Relaxed structures: GeSSe

Biaxial strain was applied to a sheet of GeSSe in its plane. Positive strain is tensile. Only the atoms relaxed in the strained cells.

A sheet of GeSSe, -1.6% biaxial strain in its plane, relaxed in PBEsol (Quantum ESPRESSO):
3
Lattice="3.4218 0 0 -1.7109 2.9634 0 0 0 15.9024" pbc="T T F"
S 1.711 0.988 6.487
Ge 0 0 7.868
Se 0 1.976 9.425

A sheet of GeSSe, -0.8% biaxial strain in its plane, relaxed in PBEsol (Quantum ESPRESSO):
3
Lattice="3.4496 0 0 -1.7248 2.9875 0 0 0 15.9024" pbc="T T F"
S 1.725 0.996 6.494
Ge 0 0 7.868
Se 0 1.992 9.418

A sheet of GeSSe, +1.6% biaxial strain in its plane, relaxed in PBEsol (Quantum ESPRESSO):
3
Lattice="3.5331 0 0 -1.7665 3.0597 0 0 0 15.9024" pbc="T T F"
S 1.767 1.02 6.517
Ge 0 0 7.878
Se 0 2.04 9.384
